Relaxed structures: NpO2F2

Sheets with different numbers of (0001) layers were taken from layered NpO2F2, stacked as in the bulk. Each sheet stands free in vacuum, and its atoms and in-plane lattice relaxed.

NpO2F2 (R-3m), spin-polarized, relaxed in rev-vdW-DF2 (VASP):
{"group": "R-3m", "cell": {"a": 4.189, "c": 15.251}, "sites": [["F", "6c", 0, 0, 0.3422], ["Np", "3a", 0, 0, 0], ["O", "6c", 0, 0, 0.1164]]}

NpO2F2 (R-3m), spin-polarized, relaxed in r2SCAN+rVV10 (VASP):
{"group": "R-3m", "cell": {"a": 4.162, "c": 14.902}, "sites": [["F", "6c", 0, 0, 0.3345], ["Np", "3a", 0, 0, 0], ["O", "6c", 0, 0, 0.1171]]}

A sheet of NpO2F2 (R-3m), 1 layer, spin-polarized, relaxed in rev-vdW-DF2 (VASP):
5
Lattice="4.1875 0 0 -2.0938 3.6265 0 0 0 16.5515" pbc="T T F"
O 0 0 6.5
Np 0 0 8.276
F 2.094 1.209 8.276
F 0 2.418 8.276
O 0 0 10.052

A sheet of NpO2F2 (R-3m), 1 layer, spin-polarized, relaxed in r2SCAN+rVV10 (VASP):
5
Lattice="4.155 0 0 -2.0775 3.5984 0 0 0 16.5515" pbc="T T F"
O 0 0 6.53
Np 0 0 8.276
F 2.078 1.199 8.276
F 0 2.399 8.276
O 0 0 10.022

A sheet of NpO2F2 (R-3m), 2 layers, spin-polarized, relaxed in rev-vdW-DF2 (VASP):
10
Lattice="4.1881 0 0 -2.0941 3.627 0 0 0 21.6312" pbc="T T F"
O 0 0 6.427
F 0 2.418 8.139
Np 0 0 8.203
F 2.094 1.209 8.276
O 0 0 9.979
O 0 2.418 11.653
F 2.094 1.209 13.355
Np 0 2.418 13.428
F 0 0 13.492
O 0 2.418 15.204

A sheet of NpO2F2 (R-3m), 2 layers, spin-polarized, relaxed in r2SCAN+rVV10 (VASP):
10
Lattice="4.1569 0 0 -2.0784 3.5999 0 0 0 21.6312" pbc="T T F"
O 0 0 6.518
Np 0 0 8.264
F 2.078 1.2 8.272
F 0 2.4 8.262
O 0 0 10.01
O 0 2.4 11.621
F 0 0 13.369
F 2.078 1.2 13.359
Np 0 2.4 13.367
O 0 2.4 15.113
